Relaxed structures: Sn2Si3C2Ge3

One point defect at a time was put into Sn2Si3C2Ge3: Ge-on-C antisite; Si vacancy (site 1 of 2). The perfect cell has 30 atoms. Its lattice was held, and the atoms relaxed.

A neutral Ge-on-C antisite in Sn2Si3C2Ge3 (C2), 30-atom cell, relaxed in r2SCAN:
30
Lattice="5.6418 0 5.9967 -5.7465 0 6.0999 -5.6941 -7.8944 0.0516" pbc="T T T"
Ge -3.523 -4.494 1.551
Si -5.357 -5.79 2.266
C -1.088 -1.946 2.668
Si -2.799 -2.836 3.069
Si 2.483 -0.209 3.059
C -4.552 -2.068 3.414
C -4.838 -7.197 3.478
Si -0.535 -0.539 3.884
Si -0.261 -5.581 4.087
Ge -8.046 -7.109 4.514
Ge -2.221 -4.455 4.665
Sn -4.155 -6.035 5.275
Sn 1.645 -3.368 5.275
Sn -4.149 -0.808 5.255
Ge -0.041 -1.597 5.982
Ge 0.041 -6.785 6.115
Ge -5.741 -4.137 6.077
Sn -7.426 -5.945 6.675
Sn 4.056 -0.734 6.795
Sn -1.679 -3.365 6.924
Ge -3.541 -7.077 7.533
Ge -3.624 -1.85 7.551
Si 0.567 -0.787 8.119
Si -5.391 -3.169 8.27
Ge -6.833 -7.229 8.772
C -1.145 -4.559 8.755
Si -2.944 -5.352 9.053
C -4.629 -4.463 9.505
Si -0.434 -3.17 9.92
Ge -2.256 -1.816 10.616

A neutral Ge-on-C antisite in Sn2Si3C2Ge3 (C2), 30-atom cell, relaxed in PBEsol:
30
Lattice="5.586 0 5.974 -5.7194 0 6.1048 -5.6527 -7.8807 0.0654" pbc="T T T"
Ge -3.484 -4.51 1.581
Si -5.343 -5.771 2.294
C -1.088 -1.94 2.666
Si 2.44 -0.17 3.043
Si -2.771 -2.822 3.072
C -4.518 -2.09 3.409
C -4.837 -7.175 3.484
Si -0.553 -0.535 3.864
Si -0.242 -5.565 4.08
Ge -8.039 -7.106 4.494
Ge -2.221 -4.468 4.65
Sn -4.164 -6.034 5.285
Sn 1.638 -3.369 5.28
Sn -4.151 -0.846 5.253
Ge -0.055 -1.58 5.961
Ge 0.058 -6.753 6.113
Ge -5.728 -4.101 6.091
Sn -7.377 -5.97 6.666
Sn 4.022 -0.736 6.769
Sn -1.674 -3.375 6.913
Ge -3.532 -7.061 7.55
Ge -3.606 -1.847 7.565
Si 0.548 -0.808 8.108
Si -5.38 -3.156 8.289
Ge -6.79 -7.226 8.793
C -1.166 -4.547 8.758
Si -2.949 -5.305 9.042
C -4.611 -4.434 9.503
Si -0.445 -3.168 9.894
Ge -2.259 -1.798 10.577

A neutral Si vacancy (site 1 of 2) in Sn2Si3C2Ge3 (C2), 30-atom cell, relaxed in r2SCAN:
29
Lattice="5.6418 0 5.9967 -5.7465 0 6.0999 -5.6941 -7.8944 0.0516" pbc="T T T"
Ge -3.234 -4.463 1.367
Si -4.944 -5.886 2.206
C -1.186 -1.856 2.658
Si -2.873 -2.724 3.05
C -4.519 -7.32 3.393
C -4.561 -1.856 3.442
Ge -7.503 -6.124 3.696
Si -0.463 -0.375 3.728
Si -0.803 -5.886 3.893
Si -5.871 -3.219 3.934
Ge -2.512 -4.463 4.733
Sn 1.449 -3.549 5.069
Sn -3.982 -0.741 5.412
Sn -4.018 -6.451 5.657
Ge -0.052 -6.835 6.048
Ge -0.052 -1.417 6.048
Ge -5.746 -4.287 6.1
Sn -7.475 -6.451 6.543
Sn 3.878 -0.741 6.685
Sn -1.554 -3.549 7.028
Ge -3.611 -2.093 7.653
Si -5.622 -3.219 8.266
Si 0.358 -0.375 8.368
Ge -3.99 -6.124 8.504
C -6.974 -7.32 8.807
C -0.638 -4.696 8.795
Si -2.926 -0.318 9.098
C -5.213 -4.696 9.401
Ge -2.241 -2.093 10.544

A neutral Si vacancy (site 1 of 2) in Sn2Si3C2Ge3 (C2), 30-atom cell, relaxed in PBEsol:
29
Lattice="5.586 0 5.974 -5.7194 0 6.1048 -5.6527 -7.8807 0.0654" pbc="T T T"
Ge -3.104 -4.46 1.385
Si -4.863 -5.869 2.219
C -1.187 -1.825 2.677
Si -2.86 -2.683 3.052
C -4.493 -7.319 3.379
Ge -7.445 -6.062 3.712
Si -0.477 -0.351 3.716
Si -0.856 -5.869 3.886
Si -5.808 -3.192 3.912
Ge -2.615 -4.46 4.72
Sn 1.403 -3.59 5.076
Sn -3.96 -0.75 5.413
Sn -4.059 -6.542 5.657
Ge -0.067 -6.79 6.039
Ge -0.067 -1.381 6.039
Ge -5.719 -4.223 6.105
Sn -7.38 -6.542 6.553
Sn 3.826 -0.75 6.666
Sn -1.536 -3.59 7.003
Ge -3.591 -2.128 7.667
Si -5.631 -3.192 8.297
Si 0.343 -0.351 8.363
Ge -3.994 -6.062 8.498
C -6.946 -7.319 8.831
C -0.616 -4.682 8.779
Si -2.926 -0.321 9.092
C -5.237 -4.682 9.404
C 1.054 -1.825 9.402
Ge -2.261 -2.128 10.516
